Relaxed structures: SiGe7

Biaxial strain was applied to SiGe7 in the (111) plane. Positive strain is tensile. The atoms and the rest of the lattice relaxed, so that the only stress is the imposed one.

SiGe7 (P-43m), -1.6% biaxial strain in the (111) plane, relaxed in PBEsol (GPAW):
{"group": "R3m", "cell": {"a": 7.865, "c": 9.854}, "sites": [["Ge", "3a", 0, 0, 0.7543], ["Ge", "9b", 0.0036, 0.5018, 0.7499], ["Ge", "9b", 0.1668, 0.3336, 0.3322], ["Si", "3a", 0, 0, 0.9994]]}

SiGe7 (P-43m), -0.8% biaxial strain in the (111) plane, relaxed in PBEsol (GPAW):
{"group": "R3m", "cell": {"a": 7.929, "c": 9.821}, "sites": [["Ge", "3a", 0, 0, 0.7535], ["Ge", "9b", 0.0037, 0.5019, 0.7495], ["Ge", "9b", 0.1667, 0.3335, 0.3328], ["Si", "3a", 0, 0, 0.9997]]}

SiGe7 (P-43m), +0.8% biaxial strain in the (111) plane, relaxed in PBEsol (GPAW):
{"group": "R3m", "cell": {"a": 8.057, "c": 9.759}, "sites": [["Ge", "3a", 0, 0, 0.2477], ["Ge", "9b", 0.1667, 0.3334, 0.3328], ["Ge", "9b", 0.1686, 0.3372, 0.5847], ["Si", "3a", 0, 0, 0.9997]]}

SiGe7 (P-43m), +1.6% biaxial strain in the (111) plane, relaxed in PBEsol (GPAW):
{"group": "R3m", "cell": {"a": 8.121, "c": 9.718}, "sites": [["Ge", "3a", 0, 0, 0.2484], ["Ge", "9b", 0.1667, 0.3334, 0.3321], ["Ge", "9b", 0.1686, 0.3372, 0.5854], ["Si", "3a", 0, 0, 0.9991]]}

SiGe7 (P-43m), +1.6% biaxial strain in the (111) plane, other dimensions held, relaxed in PBEsol (GPAW):
{"group": "R3m", "cell": {"a": 8.121, "c": 9.789}, "sites": [["Ge", "3a", 0, 0, 0.248], ["Ge", "9b", 0.1667, 0.3334, 0.3325], ["Ge", "9b", 0.1686, 0.3371, 0.585], ["Si", "3a", 0, 0, 0.9994]]}
